Crystal record: C4H4TlI3N2 (P-1)

C4H4TlI3N2 was built from C4H4GaI3N2 (P-1) by replacing Ga by Tl.

Method
We optimised the atoms and lattice with plane-wave r2SCAN+D3(BJ) in our DFT code, keeping the symmetry. We then ran the hybrid HSE06+D3(BJ) (our DFT code) on the result. For comparison we relaxed it with rVV10 (our DFT code).

Computing times, on virtual CPUs of a shared AMD EPYC server
Method | k-points | One run
r2SCAN+D3(BJ) (our DFT code) | 3×3×3 | 70 s on 2 CPUs
r2SCAN+D3(BJ) (VASP) | 3×3×3 | not given
rVV10 (our DFT code) | 3×3×3 | 56 s on 2 CPUs
r2SCAN+rVV10 (our DFT code) | 3×3×3 | 53 s on 2 CPUs
HSEsol+SOC (our DFT code) | 2×2×2 | 2.2 min on 8 CPUs
HSE06+D3(BJ) (our DFT code) | 3×3×3 | 1.7 min on 4 CPUs
One run is the wall time to compute the 28-atom cell from scratch, at fixed geometry with those k-points, plus any analysis of its bands, orbitals and charges, which differs between methods. Semilocal runs correct the energies, forces and stresses of HSE06+D3(BJ) (our DFT code) for a coarse k-mesh, and a single run's time leaves them out.

Spin-orbit coupling is left out of the properties listed below, though the crystal holds I and Tl. The formation energy's elemental references include diamond-cubic C and the I2 molecule. The HSE06+D3(BJ) k-mesh is coarse, which can put its gap about 0.05 eV off.

Structure
The crystal is triclinic, P-1 (No. 2), with a = 7.410 Å, b = 9.516 Å, c = 9.618 Å, α = 119.4°, β = 98.0°, γ = 92.1°. Its sites are H 2i (0.336, 0.041, 0.632), 2i (0.631, 0.101, 0.206), 2i (0.043, 0.206, 0.099), 2i (0.005, 0.346, 0.935); C 2i (0.271, 0.078, 0.737), 2i (0.289, 0.000, 0.828), 2i (0.109, 0.169, 0.995), 2i (0.089, 0.247, 0.905); N 2i (0.172, 0.201, 0.777), 2i (0.210, 0.046, 0.957); Tl 2i (0.157, 0.355, 0.637); I 2i (0.632, 0.369, 0.113), 2i (0.265, 0.126, 0.360), 2i (0.212, 0.608, 0.385).

Properties
Property | Method and value
Band gap (eV) | r2SCAN+D3(BJ) gives 2.15, HSE06+D3(BJ) gives 2.83, rVV10 gives 1.40
Formation energy (eV/atom) | r2SCAN+D3(BJ) gives −0.170, rVV10 gives −0.180
Volume per atom (Å³) | r2SCAN+D3(BJ) gives 20.73, rVV10 gives 20.19
Harmonic-mean hole mass (m_e) | HSE06+D3(BJ) gives 2.61

In r2SCAN+D3(BJ) the gap is nearly direct; the valence edge is mainly I p; the conduction edge is mainly I p and Tl s.

Stability
At 0 K, rVV10 finds no imaginary vibration at the zone centre.